Relaxed structures: MnFe3Ni3

The amount of Co in MnFe3Ni3 was varied, by putting it in place of one Ni atom (site 1 of 3) in cells of 28 and 14 atoms. In each cell the atoms and the lattice relaxed.

Co substituting for Ni (site 1 of 3) in MnFe3Ni3 (R3m), 8.33% Co, spin-polarized, relaxed in PBEsol (doubtful):
{"group": "R3m", "cell": {"a": 4.884, "c": 42.193}, "sites": [["Co", "3a", 0, 0, 0.8569], ["Fe", "3a", 0, 0, 0.0006], ["Fe", "3a", 0, 0, 0.1426], ["Fe", "3a", 0, 0, 0.4275], ["Fe", "9b", 0.0006, 0.5003, 0.0004], ["Fe", "9b", 0.001, 0.5005, 0.4272], ["Fe", "9b", 0.167, 0.334, 0.4762], ["Mn", "3a", 0, 0, 0.7151], ["Mn", "9b", 0.0004, 0.5002, 0.7146], ["Ni", "3a", 0, 0, 0.2863], ["Ni", "3a", 0, 0, 0.5718], ["Ni", "9b", 0.0006, 0.5003, 0.5715], ["Ni", "9b", 0.0008, 0.5004, 0.8571], ["Ni", "9b", 0.1667, 0.3334, 0.6195]]}

Co substituting for Ni (site 1 of 3) in MnFe3Ni3 (R3m), 16.7% Co, spin-polarized, relaxed in PBEsol (doubtful):
14
Lattice="2.4346 0 0 -1.2173 -2.1084 0 0 -1.4056 -28.0057" pbc="T T T"
Ni 0 -2.811 -26.025
Ni 1.217 -2.108 -24.003
Ni 0 -1.406 -21.979
Fe 0 -2.811 -19.966
Fe 1.217 -2.108 -17.991
Mn 0 -1.406 -16.012
Fe 0 -2.811 -14.048
Ni 1.217 -2.108 -12.024
Ni 0 -1.406 -9.994
Co 1.217 -0.703 -7.987
Fe 1.217 -2.108 -5.979
Fe 0 -1.406 -3.982
Mn 1.217 -0.703 -2.012
Fe 1.217 -2.108 -0.034
